Crystal record: Ta3MoW2Al2 (I4mm)

This crystal was derived from Ta2WAl (P4/mmm) by replacing 25% of the Ta by Mo in an ordered pattern.

How was it computed?
The geometry is from r2SCAN (our DFT code, 500 eV cutoff) under symmetry constraints. Values from the hybrid HSE06 (our DFT code) and PBEsol (our DFT code) follow a separate relaxation.

Computing times, on virtual CPUs of a shared AMD EPYC server
Method | k-points | One run
r2SCAN (our DFT code) | 9×9×9 | 76 s on 1 CPU
PBEsol (our DFT code) | 9×9×9 | 47 s on 1 CPU
LAK (VASP) | 9×9×9 | not given
OFR2 (VASP) | 9×9×9 | not given
HSE06 (our DFT code) | 7×7×7 | 55 s on 6 CPUs
One run is the wall time to compute the 8-atom cell from scratch, at fixed geometry with those k-points, plus any analysis of its bands, orbitals and charges, which differs between methods.

HSE06 tends to make a metal's bands too wide and its moments too large, so a GGA is often nearer to measurement. The density of states is a broadened average over interpolated bands, and can be 20% or more from the value at the Fermi level itself.

What does the calculation predict?
Property | r2SCAN | HSE06 | PBEsol
Formation energy (eV/atom) | −0.093 | −0.106 | −0.056
Volume per atom (Å³) | 16.48 | 16.42 | 16.23
Bulk modulus (GPa) | 212 | 219 | 212
Density of states within 0.4 eV of E_F (states/eV per atom) | 0.66 | 0.45 | 0.76
Shear modulus (GPa) | 83 | 88 | 78
Debye temperature from elasticity (K) | 327 | 336 | 316

It has no band gap in r2SCAN. It has none in HSE06 either. The force field EAM has no result, as it relaxes the crystal to another structure.

What is known of its stability?
At 0 K, PBEsol finds no imaginary vibration at the zone centre. Its r2SCAN energy of mixing from Ta2WAl and Mo2WAl in the P4/mmm structure is +18 meV/atom.

Where are the atoms?
The crystal is tetragonal (I4mm). Its primitive cell in JSON:
{"lattice_angstrom": [[-3.3214, 3.3214, 0.0], [-3.3214, -3.3214, 0.0], [3.3214, 0.0, 5.9748]], "species": ["Al", "Al", "Mo", "Ta", "Ta", "Ta", "W", "W"], "fractional": [[0.2472, 0.7472, 0.4945], [0.7472, 0.2472, 0.4945], [0.1247, 0.1247, 0.2494], [0.6257, 0.6257, 0.2514], [0.3765, 0.3765, 0.7529], [0.8762, 0.8762, 0.7523], [0.0013, 0.5013, 0.0025], [0.5013, 0.0013, 0.0025]]}